NiFe3O6 (Cmmm)

NiFe3O6 was modelled from NiCu3O6 (Cmmm) by replacing Cu by Fe. Relaxed with r2SCAN (VASP) in place of r2SCAN (our DFT code), this cell has proportions that differ by 4%, so its geometry is uncertain.

Structure relaxed by r2SCAN in our DFT code. Also run on that structure: the hybrid HSE06 (our DFT code) and PBEsol+SOC (VASP).

Computing times, on virtual CPUs of a shared AMD EPYC server
Method | k-points | One run
r2SCAN (our DFT code) | 5×5×11 | 79 s on 1 CPU
r2SCAN (VASP) | 5×5×11 | not given
PBEsol+SOC (VASP) | 5×5×11 | not given
r2SCAN+rVV10 (our DFT code) | 5×5×11 | 58 s on 1 CPU
MS0 (VASP) | 5×5×11 | not given
HSE06 (our DFT code) | 5×5×10 | 2.6 min on 8 CPUs
One run is the wall time to compute the 10-atom cell from scratch, at fixed geometry with those k-points, plus any analysis of its bands, orbitals and charges, which differs between methods.

r2SCAN tends to overstate a metal's moments. HSE06 tends to make a metal's bands too wide and its moments too large, so a GGA is often nearer to measurement. The density of states is a broadened average over interpolated bands, and can be 20% or more from the value at the Fermi level itself. Bulk NiFe3O6 was computed with parallel spins. At its relaxed geometry under PBEsol, the lower of two antiparallel starts ends about 20 meV per magnetic atom lower, so the moment, gap and stability given are not the ground state's. That test may not hold for r2SCAN, which finds much larger moments.

Formation energy (eV/atom): r2SCAN gives −1.275
Spin moment per atom (μB): r2SCAN gives 0.80, HSE06 gives 0.80, PBEsol+SOC gives 0.72
Volume per atom (Å³): r2SCAN gives 9.42
Density of states at E_F (states/eV per atom): r2SCAN gives 0.29, HSE06 gives 0.10, PBEsol+SOC gives 1.04

It has no band gap in r2SCAN, and the states at the Fermi level are mainly Fe d. It has none in HSE06 either. In VASP, r2SCAN converged to another spin state. The machine-learned potential CHGNet 0.3.0 disagrees on the volume per atom, giving 10.86 Å³. PBEsol+DMFT in the program w2dynamics has no result, as its self-consistent loop didn't settle.

At 0 K, the machine-learned potential CHGNet 0.3.0 finds no imaginary vibration in a supercell of 20 atoms.

The crystal is orthorhombic, Cmmm (No. 65), with a = 6.880 Å, b = 9.481 Å, c = 2.888 Å. Its sites are O 4j (0, 0.345, 1/2), 8p (0.189, 0.131, 0); Ni 2b (0, 1/2, 0); Fe 2a (0, 0, 0), 4f (1/4, 1/4, 1/2).